Crystal record: Zr3NbMn4 (Pmmm)

Zr3NbMn4 was derived from Ti3NbMn4 (Pmmm) by replacing Ti by Zr.

How was it computed?
The geometry is from PBEsol (VASP, 500 eV cutoff) under symmetry constraints. Single-point runs followed with r2SCAN (VASP). Values from the machine-learned potential MACE-MPA-0 follow a separate relaxation.

Computing times, on virtual CPUs of a shared Intel Xeon server
Method | k-points | One run
PBEsol (VASP) | 13×9×5 | 2.4 min on 16 CPUs
r2SCAN (VASP) | 13×9×5 | 29 min on 12 CPUs
MACE-MPA-0 | n/a | under 1 s on 1 CPU
One run is the wall time to compute the 8-atom cell from scratch, at fixed geometry with those k-points, plus any analysis of its bands, orbitals and charges, which differs between methods.

The formation energy's elemental references include antiferromagnetic fcc Mn. The density of states is a broadened average over interpolated bands, and can be 20% or more from the value at the Fermi level itself. The spins were started parallel, and another order may lie lower.

Where are the atoms?
The crystal is orthorhombic (Pmmm). Its primitive cell in POSCAR format:
Zr3NbMn4
1.0
0 3.1107 0
4.4138 0 0
0 0 -8.8077
Zr Mn Nb
3 4 1
Direct
0 0 0
0 0.5 0.2533
0 0.5 0.7467
0.5 0.5 0
0.5 0.5 0.5
0.5 0 0.2632
0.5 0 0.7368
0 0 0.5

What is known of its stability?
At 0 K, MACE-MPA-0 finds no imaginary vibration in a supercell of 64 atoms.

What does the calculation predict?
Property | PBEsol | MACE-MPA-0 | r2SCAN
Formation energy (eV/atom) | −0.086 | −0.092 | n/a
Spin moment per atom (μB) | 0.18 | n/a | 0.24
Volume per atom (Å³) | 15.12 | 15.95 | n/a
Bulk modulus (GPa) | n/a | 131 | n/a
Density of states at E_F (states/eV per atom) | 1.02 | n/a | 0.86

It has no band gap in PBEsol, and the states at the Fermi level are mainly Mn d.